Crystal record: LaZn2Sb (P4/mmm)

This crystal was modelled from LaSn2Sb (P4/mmm) by replacing Sn by Zn.

Method
We optimised the atoms and lattice with plane-wave r2SCAN in our DFT code, keeping the symmetry. For comparison we relaxed it with the hybrid HSE06 (our DFT code) and PBEsol (our DFT code).

Computing times, on virtual CPUs of a shared AMD EPYC server
Method | k-points | One run
r2SCAN (our DFT code) | 8×8×8 | 38 s on 1 CPU
r2SCAN (GPAW) | 8×8×8 | not given
PBEsol (our DFT code) | 8×8×8 | 26 s on 1 CPU
MS-B86bl (VASP) | 8×8×8 | not given
r2SCAN+SOC (our DFT code) | 8×8×8 | 62 s on 1 CPU
HSE06 (our DFT code) | 7×7×7 | 29 s on 4 CPUs
HSE12s (our DFT code) | 7×7×7 | 33 s on 4 CPUs
One run is the wall time to compute the 4-atom cell from scratch, at fixed geometry with those k-points, plus any analysis of its bands, orbitals and charges, which differs between methods.

A machine-learned potential finds that this structure, once disturbed, distorts and gains at least 53 meV per atom. HSE06 tends to make a metal's bands too wide and its moments too large, so a GGA is often nearer to measurement. The density of states is a broadened average over interpolated bands, and can be 20% or more from the value at the Fermi level itself.

Properties
Formation energy (eV/atom): r2SCAN gives −0.451, HSE06 gives −0.513, PBEsol gives −0.424
Volume per atom (Å³): r2SCAN gives 23.92, HSE06 gives 24.18, PBEsol gives 22.80
Bulk modulus (GPa): HSE06 gives 53, PBEsol gives 61
Density of states at E_F (states/eV per atom): r2SCAN gives 0.43, HSE06 gives 0.32, PBEsol gives 0.46
Shear modulus (GPa): PBEsol gives 34
Debye temperature from elasticity (K): PBEsol gives 256

It has no band gap in r2SCAN. It has none in HSE06 or HSE12s either.

Stability
At 0 K, PBEsol finds no imaginary vibration at the zone centre, though the machine-learned potential MACE-MPA-0 finds it unstable, with imaginary vibration at the zone centre (down to 30i cm⁻¹).

Structure
data_LaZn2Sb
_symmetry_space_group_name_H-M 'P4/mmm'
_symmetry_Int_Tables_number 123
_cell_length_a 4.516
_cell_length_b 4.516
_cell_length_c 4.692
_cell_angle_alpha 90
_cell_angle_beta 90
_cell_angle_gamma 90
loop_
_atom_site_label
_atom_site_fract_x
_atom_site_fract_y
_atom_site_fract_z
Zn1 0 0.5 0.5
Sb1 0.5 0.5 0
La1 0 0 0